Relaxed structures: AlN

In AlN, one Al atom in 27 was replaced by Se or Te. All runs used one cell of 54 atoms, in which the atoms and the lattice relaxed.

AlN (Fm-3m), relaxed in r2SCAN-L (VASP):
{"group": "Fm-3m", "cell": {"a": 4.032}, "sites": [["Al", "4a", 0, 0, 0], ["N", "4b", 0, 0, 0.5]]}

Se substituting for Al in AlN (Fm-3m), 1 in 27, spin-polarized, relaxed in r2SCAN (our DFT code):
{"group": "Fm-3m", "cell": {"a": 12.212}, "sites": [["Al", "24e", 0, 0, 0.3353], ["Al", "32f", 0.1665, 0.1665, 0.3335], ["Al", "48h", 0, 0.1678, 0.1678], ["N", "4b", 0, 0, 0.5], ["N", "24e", 0, 0, 0.1771], ["N", "32f", 0.1666, 0.1666, 0.1666], ["N", "48i", 0, 0.1667, 0.3333], ["Se", "4a", 0, 0, 0]]}

Se substituting for Al in AlN (Fm-3m), 1 in 27, spin-polarized, relaxed in PBEsol (Quantum ESPRESSO) (doubtful):
{"group": "Fm-3m", "cell": {"a": 12.24}, "sites": [["Al", "24e", 0, 0, 0.3353], ["Al", "32f", 0.1666, 0.1666, 0.3334], ["Al", "48h", 0, 0.1677, 0.1677], ["N", "4b", 0, 0, 0.5], ["N", "24e", 0, 0, 0.1762], ["N", "32f", 0.1666, 0.1666, 0.1666], ["N", "48i", 0, 0.1666, 0.3334], ["Se", "4a", 0, 0, 0]]}

Se substituting for Al in AlN (Fm-3m), 1 in 27, spin-polarized, relaxed in r2SCAN-L (VASP):
{"group": "Fm-3m", "cell": {"a": 12.198}, "sites": [["Al", "24e", 0, 0, 0.3354], ["Al", "32f", 0.1666, 0.1666, 0.3334], ["Al", "48h", 0, 0.1679, 0.1679], ["N", "4b", 0, 0, 0.5], ["N", "24e", 0, 0, 0.1775], ["N", "32f", 0.1666, 0.1666, 0.1666], ["N", "48i", 0, 0.1666, 0.3334], ["Se", "4a", 0, 0, 0]]}

Te substituting for Al in AlN (Fm-3m), 1 in 27, relaxed in r2SCAN (our DFT code):
{"group": "Fm-3m", "cell": {"a": 12.277}, "sites": [["Al", "24e", 0, 0, 0.3357], ["Al", "32f", 0.1666, 0.1666, 0.3334], ["Al", "48h", 0, 0.169, 0.169], ["N", "4b", 0, 0, 0.5], ["N", "24e", 0, 0, 0.1816], ["N", "32f", 0.1667, 0.1667, 0.1667], ["N", "48i", 0, 0.1668, 0.3332], ["Te", "4a", 0, 0, 0]]}

Te substituting for Al in AlN (Fm-3m), 1 in 27, relaxed in PBEsol (Quantum ESPRESSO):
{"group": "Fm-3m", "cell": {"a": 12.313}, "sites": [["Al", "24e", 0, 0, 0.336], ["Al", "32f", 0.1666, 0.1666, 0.3334], ["Al", "48h", 0, 0.169, 0.169], ["N", "4b", 0, 0, 0.5], ["N", "24e", 0, 0, 0.1817], ["N", "32f", 0.1667, 0.1667, 0.1667], ["N", "48i", 0, 0.1667, 0.3333], ["Te", "4a", 0, 0, 0]]}

Te substituting for Al in AlN (Fm-3m), 1 in 27, relaxed in r2SCAN-L (VASP):
{"group": "Fm-3m", "cell": {"a": 12.262}, "sites": [["Al", "24e", 0, 0, 0.3359], ["Al", "32f", 0.1666, 0.1666, 0.3334], ["Al", "48h", 0, 0.169, 0.169], ["N", "4b", 0, 0, 0.5], ["N", "24e", 0, 0, 0.1819], ["N", "32f", 0.1667, 0.1667, 0.1667], ["N", "48i", 0, 0.1667, 0.3333], ["Te", "4a", 0, 0, 0]]}
